Relaxed structures: YbNiGa

Films of YbNiGa with (001) faces were cut to different thicknesses. Each has the bulk's composition, and bare surfaces. The in-plane lattice was held at the bulk's, and all atoms relaxed.

YbNiGa (Pnma), relaxed in r2SCAN:
{"group": "Pnma", "cell": {"a": 6.807, "b": 4.233, "c": 7.244}, "sites": [["Ga", "4c", 0.1704, 0.25, 0.4231], ["Ni", "4c", 0.2013, 0.75, 0.6012], ["Yb", "4c", 0.0165, 0.25, 0.8101]]}

YbNiGa (Pnma), relaxed in PBEsol:
{"group": "Pnma", "cell": {"a": 6.679, "b": 4.145, "c": 7.339}, "sites": [["Ga", "4c", 0.1611, 0.25, 0.4293], ["Ni", "4c", 0.212, 0.75, 0.6102], ["Yb", "4c", 0.0208, 0.25, 0.814]]}

The (001) surface of YbNiGa (Pnma), 3.7 Å film, relaxed in r2SCAN:
6
Lattice="6.8215 0 0 0 4.2453 0 0 0 15.7298" pbc="T T F"
Yb 0.045 1.061 6.483
Ni 4.981 3.184 7.312
Ga 2.569 3.184 7.777
Ga 4.252 1.061 7.953
Ni 1.841 1.061 8.418
Yb 6.777 3.184 9.247

The (001) surface of YbNiGa (Pnma), 3.7 Å film, relaxed in PBEsol:
6
Lattice="6.6793 0 0 0 4.1449 0 0 0 15.7298" pbc="T T F"
Yb 0.012 1.036 6.473
Ni 4.893 3.109 7.311
Ga 2.484 3.109 7.583
Ga 4.196 1.036 8.147
Ni 1.786 1.036 8.419
Yb 6.667 3.109 9.257

The (001) surface of YbNiGa (Pnma), 7.3 Å film, relaxed in r2SCAN:
12
Lattice="6.8215 0 0 0 4.2453 0 0 0 19.3983" pbc="T T F"
Yb 6.761 1.061 6.501
Ga 2.169 3.184 7.25
Ni 4.511 3.184 7.617
Ni 2.293 1.061 8.353
Ga 4.734 1.061 8.656
Yb 6.818 3.184 9.237
Yb 3.407 3.184 10.161
Ga 1.324 1.061 10.742
Ni 5.704 1.061 11.046
Ni 1.1 3.184 11.782
Ga 5.58 3.184 12.148
Yb 3.35 1.061 12.897

The (001) surface of YbNiGa (Pnma), 7.3 Å film, relaxed in PBEsol:
12
Lattice="6.6793 0 0 0 4.1449 0 0 0 19.3983" pbc="T T F"
Yb 0.03 1.036 6.417
Ga 2.34 3.109 7.337
Ni 4.738 3.109 7.266
Ga 4.409 1.036 8.381
Ni 1.909 1.036 8.58
Yb 6.614 3.109 9.197
Yb 3.274 3.109 10.202
Ni 5.249 1.036 10.818
Ga 1.069 1.036 11.017
Ni 1.398 3.109 12.133
Ga 5.679 3.109 12.061
Yb 3.369 1.036 12.981

The (001) surface of YbNiGa (Pnma), 11.0 Å film, relaxed in r2SCAN:
18
Lattice="6.8215 0 0 0 4.2453 0 0 0 23.0668" pbc="T T F"
Yb 6.754 1.061 6.579
Ga 2.119 3.184 7.328
Ni 4.475 3.184 7.624
Ni 2.233 1.061 8.421
Ga 4.677 1.061 8.642
Yb 6.753 3.184 9.344
Yb 3.364 3.184 10.173
Ga 1.296 1.061 10.816
Ni 5.642 1.061 11.002
Ni 1.179 3.184 12.065
Ga 5.526 3.184 12.251
Yb 3.457 1.061 12.894
Yb 0.068 1.061 13.723
Ga 2.145 3.184 14.425
Ni 4.589 3.184 14.646
Ni 2.346 1.061 15.442
Ga 4.702 1.061 15.739
Yb 0.068 3.184 16.487

The (001) surface of YbNiGa (Pnma), 11.0 Å film, relaxed in PBEsol:
18
Lattice="6.6793 0 0 0 4.1449 0 0 0 23.0668" pbc="T T F"
Yb 0.005 1.036 6.472
Ni 4.696 3.109 7.283
Ga 2.286 3.109 7.355
Ga 4.368 1.036 8.379
Ni 1.879 1.036 8.589
Yb 6.56 3.109 9.237
Yb 3.227 3.109 10.169
Ni 5.284 1.036 10.768
Ga 1.097 1.036 10.987
Ga 5.582 3.109 12.08
Ni 1.395 3.109 12.299
Yb 3.452 1.036 12.898
Yb 0.12 1.036 13.83
Ni 4.8 3.109 14.478
Ga 2.312 3.109 14.687
Ga 4.393 1.036 15.711
Ni 1.983 1.036 15.784
Yb 6.675 3.109 16.595

The (001) surface of YbNiGa (Pnma), 14.7 Å film, relaxed in r2SCAN:
24
Lattice="6.8215 0 0 0 4.2453 0 0 0 26.7352" pbc="T T F"
Yb 6.769 1.061 6.626
Ga 2.138 3.184 7.39
Ni 4.491 3.184 7.667
Ni 2.23 1.061 8.499
Ga 4.677 1.061 8.679
Yb 6.769 3.184 9.379
Yb 3.379 3.184 10.243
Ga 1.311 1.061 10.89
Ni 5.634 1.061 11.008
Ni 1.252 3.184 12.16
Ga 5.587 3.184 12.237
Yb 3.515 1.061 12.997
Yb 0.104 1.061 13.738
Ga 2.176 3.184 14.499
Ni 4.662 3.184 14.576
Ni 2.223 1.061 15.727
Ga 4.721 1.061 15.845
Yb 6.79 3.184 16.493
Yb 3.358 3.184 17.356
Ga 1.267 1.061 18.056
Ni 5.64 1.061 18.236
Ni 1.08 3.184 19.069
Ga 5.549 3.184 19.346
Yb 3.358 1.061 20.109

The (001) surface of YbNiGa (Pnma), 14.7 Å film, relaxed in PBEsol:
24
Lattice="6.6793 0 0 0 4.1449 0 0 0 26.7352" pbc="T T F"
Yb 0.02 1.036 6.467
Ni 4.717 3.109 7.265
Ga 2.309 3.109 7.361
Ga 4.374 1.036 8.371
Ni 1.888 1.036 8.592
Yb 6.572 3.109 9.226
Yb 3.24 3.109 10.191
Ni 5.293 1.036 10.748
Ga 1.116 1.036 10.988
Ga 5.617 3.109 12.06
Ni 1.433 3.109 12.315
Yb 3.497 1.036 12.929
Yb 0.158 1.036 13.806
Ni 4.772 3.109 14.42
Ga 2.277 3.109 14.675
Ga 4.456 1.036 15.747
Ni 1.953 1.036 15.987
Yb 6.58 3.109 16.544
Yb 3.232 3.109 17.51
Ni 5.227 1.036 18.143
Ga 1.035 1.036 18.364
Ga 5.649 3.109 19.374
Ni 1.377 3.109 19.47
Yb 3.36 1.036 20.268
